Computed properties of Pb2Cd2SnSe5 (P-1)

This crystal was modelled from Pb2Cd2ZnSe5 (Cm; itself made from CdSe by substitution) by replacing Zn by Sn, then rearranging the Sn and Cd atoms into a pattern of space group P-1.

VASP relaxed the cell in PBEsol, with PBE PAW potentials (Se, Cd, Sn_d, Pb_d), a 450 eV cutoff, Gaussian smearing of 0.02 eV. That geometry also served for the hybrid HSE06 (VASP). A copy was also relaxed with the machine-learned potential MACE-MPA-0.

Computing times, on virtual CPUs of a shared Intel Xeon server
Method | k-points | One run
PBEsol (VASP) | 3×3×3 | 8.2 min on 2 CPUs
r2SCAN (VASP) | 3×3×3 | 4.8 min on 6 CPUs
HSE06 (VASP) | 2×2×1 | 5 min on 8 CPUs
HSE12s (VASP) | 2×2×1 | 6.3 min on 8 CPUs
MACE-MPA-0 | n/a | under 1 s on 1 CPU
One run is the wall time to compute the 20-atom cell from scratch, at fixed geometry with those k-points, plus any analysis of its bands, orbitals and charges, which differs between methods.

Spin-orbit coupling is left out of the properties listed below, though the crystal holds Pb.

data_Pb2Cd2SnSe5
_symmetry_space_group_name_H-M 'P-1'
_symmetry_Int_Tables_number 2
_cell_length_a 7.211
_cell_length_b 8.309
_cell_length_c 9.332
_cell_angle_alpha 76.97
_cell_angle_beta 74.99
_cell_angle_gamma 73.41
loop_
_atom_site_label
_atom_site_fract_x
_atom_site_fract_y
_atom_site_fract_z
Cd1 0 0 0
Cd2 0 0.5 0
Se1 0.5 0 0.5
Se2 0.5 0.5 0.5
Se3 0.7314 0.2968 0.0977
Se4 0.2705 0.2076 0.8916
Se5 0.0873 0.9001 0.295
Se6 0.0922 0.4051 0.3128
Sn1 0.8009 0.2009 0.4035
Cd3 0.201 0.3015 0.5963
Pb1 0.3976 0.1013 0.1979
Pb2 0.4004 0.601 0.1976

Property | Method and value
Band gap (eV) | PBEsol gives 0.08, HSE06 gives 0.54
Formation energy (eV/atom) | PBEsol gives −0.482, MACE-MPA-0 gives −0.506
Volume per atom (Å³) | PBEsol gives 25.53, MACE-MPA-0 gives 26.98
Bulk modulus (GPa) | MACE-MPA-0 gives 43

At 0 K, MACE-MPA-0 finds a vibration that is very soft or unstable. In PBEsol another ordering, of space group P-1, lies 2 meV/atom lower.